Relaxed structures: SiSe2

In SiSe2, a fraction x of the Se atoms was replaced by S. Every composition used one cell of 6 atoms with 4 of these sites, and the atoms and the lattice relaxed.

SiSeS (Ima2), relaxed in PBE+D3(BJ) (GPAW):
{"group": "Ima2", "cell": {"a": 5.672, "b": 5.574, "c": 9.632}, "sites": [["S", "4b", 0.25, 0.2056, 0.3713], ["Se", "4b", 0.25, 0.7375, 0.6263], ["Si", "4a", 0, 0, 0.2524]]}
